Relaxed structures: InGaAsSb

Biaxial strain was applied to InGaAsSb in the (0001) plane. Positive strain is tensile. Indices refer to the conventional cell of the ordered crystal (R3m). The atoms and the rest of the lattice relaxed, so that the only stress is the imposed one.

InGaAsSb (R3m), +1.2% biaxial strain in the (0001) plane, relaxed in PBE:
{"group": "R3m", "cell": {"a": 4.437, "c": 21.531}, "sites": [["As", "3a", 0, 0, 0.6295], ["Ga", "3a", 0, 0, 0.9951], ["In", "3a", 0, 0, 0.5054], ["Sb", "3a", 0, 0, 0.12]]}

InGaAsSb (R3m), +2.4% biaxial strain in the (0001) plane, relaxed in PBE:
{"group": "R3m", "cell": {"a": 4.49, "c": 21.394}, "sites": [["As", "3a", 0, 0, 0.6298], ["Ga", "3a", 0, 0, 0.9949], ["In", "3a", 0, 0, 0.5047], ["Sb", "3a", 0, 0, 0.1206]]}

InGaAsSb (R3m), +3.6% biaxial strain in the (0001) plane, relaxed in PBE:
{"group": "R3m", "cell": {"a": 4.542, "c": 21.257}, "sites": [["As", "3a", 0, 0, 0.63], ["Ga", "3a", 0, 0, 0.9946], ["In", "3a", 0, 0, 0.5041], ["Sb", "3a", 0, 0, 0.1212]]}

InGaAsSb (R3m), +3.6% biaxial strain in the (0001) plane, other dimensions held, relaxed in PBE:
{"group": "R3m", "cell": {"a": 4.542, "c": 21.672}, "sites": [["As", "3a", 0, 0, 0.6293], ["Ga", "3a", 0, 0, 0.9953], ["In", "3a", 0, 0, 0.5046], ["Sb", "3a", 0, 0, 0.1209]]}
